MnCo3 (Pmmm)

The starting structure is that of NiFe (P4/mmm), with Fe replaced by equal parts of Mn and Co and Ni replaced by Co in one ordered arrangement.

Method
VASP relaxed the cell in PBE, with PBE PAW potentials (Mn_pv, Co), a 500 eV cutoff, Gaussian smearing of 0.1 eV. That geometry also served for r2SCAN (VASP). A copy was also relaxed with the machine-learned potential PET-OMat-S.

Computing times, on virtual CPUs of a shared server
Method | k-points | Work | Runs | Total CPU time
PBE (VASP) | 6×7×1 or 14×10×7 | 4 cells of 4 to 16 atoms, relaxed, some with phonons and elastic constants | 59 | 24 h
r2SCAN (VASP) | 6×7×1 or 14×10×7 | 4 cells of 4 to 16 atoms, fixed geometry | 4 | 15 h
PET-OMat-S | n/a | 4 cells of 4 to 16 atoms, relaxed, some with phonons and elastic constants | 58 | under 20 s
This crystal was computed as one of a series. A total includes any relaxation, mostly from another method's geometry, and further runs for band edges, spin states, other properties or references, whose cells and meshes can differ.

The formation energy's elemental references include antiferromagnetic fcc Mn. Bulk MnCo3 was computed with parallel spins. At its relaxed geometry under PBE, the lower of two antiparallel starts ends within 15 meV per magnetic atom, so the true order is left open.

Properties
Formation energy (eV/atom): PBE gives 0.086, PET-OMat-S gives 0.053
Spin moment per atom (μB): PBE gives 1.18, r2SCAN gives 2.15
Volume per atom (Å³): PBE gives 10.72, PET-OMat-S gives 10.78
Bulk modulus (GPa): PBE gives 181, PET-OMat-S gives 103

It has no band gap in PBE, and the states at the Fermi level are mainly Co d and Mn d. All-electron PBEsol in the program FLEUR has no result, as it didn't converge within the allowed steps.

Experiment
The measured saturation moment per atom is 0.5 μB (quoted by Kunimatsu et al., 2020; on samples of about this composition whose sites are disordered; it includes the orbital moment), while PBE gives 1.18 μB.

Stability
At 0 K, PBE finds no imaginary vibration at the zone centre. In PBE it is unstable against its elements.

Structure
The crystal is orthorhombic (Pmmm). Its primitive cell in fractional coordinates:
a, b, c = 2.493, 3.455, 4.979 Å; α, β, γ = 90°, 90°, 90°
Mn 0 0 0
Co 0.5 0.5 0.2501
Co 0 0 0.5
Co 0.5 0.5 0.7499